NaAgSe (Cmme)

NaAgSe was modelled from NaAgS (Cmme) by replacing S by Se.

Structure relaxed by PBEsol in the program Quantum ESPRESSO. Also run on that structure: the hybrid HSE06 (VASP). Relaxed separately: the machine-learned potential MACE-MPA-0 and r2SCAN (GPAW).

Computing times, on virtual CPUs of a shared Intel Xeon server
Method | k-points | One run
PBEsol (Quantum ESPRESSO) | 5×5×5 | 3 min on 2 CPUs
r2SCAN (GPAW) | 5×5×5 | not given
TASK (VASP) | 5×5×5 | not given
DD-RSH-CAM (VASP) | 3×3×3 | not given
HSE06 (VASP) | 3×3×3 | not given
MACE-MPA-0 | n/a | under 1 s on 1 CPU
One run is the wall time to compute the 6-atom cell from scratch, at fixed geometry with those k-points, plus any analysis of its bands, orbitals and charges, which differs between methods. One run of DD-RSH-CAM (VASP) leaves out the run for its permittivity.

The crystal is orthorhombic (Cmme). Its primitive cell in POSCAR format:
NaAgSe
1.0
3.4689 -4.0849 0
3.4689 4.0849 0
0 0 5.6149
Na Se Ag
2 2 2
Direct
0.75 0.75 0
0.25 0.25 0
0.25 0.75 0.1924
0.75 0.25 0.8076
0.5 0 0.5
0 0.5 0.5

Na has 4 Se at 2.89 Å.

Property | Method and value
Band gap (eV) | PBEsol gives 1.80, HSE06 gives 2.85, r2SCAN gives 2.19
Formation energy (eV/atom) | PBEsol gives −0.509, MACE-MPA-0 gives −0.607, r2SCAN gives −0.680
Volume per atom (Å³) | PBEsol gives 26.52, MACE-MPA-0 gives 28.28, r2SCAN gives 27.23
Bulk modulus (GPa) | PBEsol gives 25, MACE-MPA-0 gives 24
Harmonic-mean electron mass (m_e) | PBEsol gives 0.367, r2SCAN gives 0.504
Harmonic-mean hole mass (m_e) | PBEsol gives 1.01
Shear modulus (GPa) | PBEsol gives 6, MACE-MPA-0 gives 6
Debye temperature from elasticity (K) | PBEsol gives 131, MACE-MPA-0 gives 131
Highest TO phonon at Γ (cm⁻¹) | PBEsol gives 248, MACE-MPA-0 gives 237

In PBEsol the gap is indirect; the valence edge is mainly Se p. In VASP, PBEsol gives a Debye temperature from elasticity of 116 K.

At 0 K, PBEsol finds no imaginary vibration at the zone centre.